Hexagonal ScGaGe from first principles

This crystal was modelled from ScAuGe (P63mc) by replacing Au by Ga.

Method
VASP relaxed the cell in r2SCAN, with PBE PAW potentials (Sc_sv, Ga_d, Ge_d), a 500 eV cutoff, Gaussian smearing of 0.1 eV. A copy was also relaxed with PBE (VASP) and the machine-learned potential PET-OMAD-S.

Computing times, on virtual CPUs of a shared server
Method | k-points | One run
r2SCAN (VASP) | 10×10×5 | not given
r2SCAN (GPAW) | 10×10×5 | 3.5 min on 2 CPUs
PBE (VASP) | 10×10×5 | not given
rSCAN (VASP) | 10×10×5 | not given
PET-OMAD-S | n/a | under 1 s on 1 CPU
One run is the wall time to compute the 6-atom cell from scratch, at fixed geometry with those k-points, plus any analysis of its bands, orbitals and charges, which differs between methods.

A machine-learned potential finds that this structure, once disturbed, distorts and gains at least 117 meV per atom. The density of states is a broadened average over interpolated bands, and can be 20% or more from the value at the Fermi level itself.

Structure
Hexagonal, P63/mmc (No. 194), with a = 4.448 Å, c = 6.250 Å
Sc 2a (0, 0, 0)
Ge 2d (2/3, 1/3, 1/4)
Ga 2c (1/3, 2/3, 1/4)

Properties
Property | Method and value
Formation energy (eV/atom) | r2SCAN gives −0.422, PBE gives −0.399, PET-OMAD-S gives −0.474
Volume per atom (Å³) | r2SCAN gives 17.85, PBE gives 18.37, PET-OMAD-S gives 17.48
Density of states at E_F (states/eV per atom) | r2SCAN gives 0.49, PBE gives 0.58

It has no band gap in r2SCAN.

Stability
At 0 K, PET-OMAD-S finds it unstable against strain.